VMo2 (P-3m1)

This crystal was modelled from VMo2 (I4/mmm) by relaxing it anew from a structure of space group P-3m1.

Structure relaxed by r2SCAN in the program VASP. Also run on that structure: G0W0@PBEsol (VASP) and RPA@r2SCAN (VASP). Relaxed separately: PBEsol (ABINIT).

Computing times, on virtual CPUs of a shared Intel Xeon server
Method | k-points | One run
r2SCAN (VASP) | 9×9×13 | not given
r2SCAN (GPAW) | 9×9×13 | 1.9 min on 2 CPUs
PBEsol (ABINIT) | 9×9×13 | not given
MS0 (VASP) | 9×9×13 | not given
SCAN (GPAW) | 9×9×13 | 61 s on 4 CPUs
HSE06 (VASP) | 8×8×12 | not given
G0W0@PBEsol (VASP) | 8×8×10 | not given
RPA@r2SCAN (VASP) | n/a | not given
PBEsol+DMFT (w2dynamics) | 20×16×16 | not given
One run is the wall time to compute the 3-atom cell from scratch, at fixed geometry with those k-points, plus any analysis of its bands, orbitals and charges, which differs between methods. HSE06 (VASP) takes its exact exchange from every second k-point along each axis. G0W0@PBEsol (VASP) takes its exchange and screening from every second k-point along each axis. The RPA's time for a cell covers about twenty starts of its program, on the primitive cell and several k-meshes, which count as one run. DMFT's k-points and times are for primitive cells, which can have fewer atoms, and one run covers its bands and all the iterations of its loop.

The RPA's numerical error is about 5 meV per atom in a crystal with a clear gap and 15 in one without, or at times three times that, so it doesn't resolve smaller differences. The Fermi velocity is from interpolated bands, which at times puts it 10 to 20% too low. The density of states is a broadened average over interpolated bands, and can be 20% or more from the value at the Fermi level itself.

Property | Method and value
Formation energy (eV/atom) | r2SCAN gives −0.118, PBEsol gives −0.112, RPA@r2SCAN gives −0.137
Volume per atom (Å³) | r2SCAN gives 14.85, PBEsol gives 14.55
Density of states at E_F (states/eV per atom) | r2SCAN gives 0.54, G0W0@PBEsol gives 0.61, PBEsol gives 0.56
Mean Fermi velocity (10⁵ m/s) | r2SCAN gives 6.4, G0W0@PBEsol gives 5.2, PBEsol gives 6.3

It has no band gap in r2SCAN, and the states at the Fermi level are mainly Mo d and V d. It has none in HSE06 either. Dynamical mean-field theory (PBEsol+DMFT in w2dynamics; U = 3.2 eV and J = 0.53 eV on Mo d; U = 4.9 eV and J = 0.64 eV on V d) describes the paramagnet at 600 K. Such results depend on U and J. The paramagnet is a Fermi liquid. It has a mass enhancement of 1.2 and no large unscreened d moment.

At 0 K, the machine-learned potential PET-OMat-S finds no imaginary vibration in a supercell of 48 atoms. In r2SCAN another structure, of space group I4/mmm, lies 14 meV/atom lower. In RPA@r2SCAN (VASP), at the r2SCAN geometry, another structure, of space group I4/mmm, lies 29 meV/atom higher.

The crystal is trigonal (P-3m1). Its primitive cell in extended XYZ format, in Å:
3
Lattice="4.3614 0 0 -2.1807 3.7771 0 0 0 2.7047" pbc="T T T"
V 0 0 0
Mo 0 2.518 0.911
Mo 2.181 1.259 1.794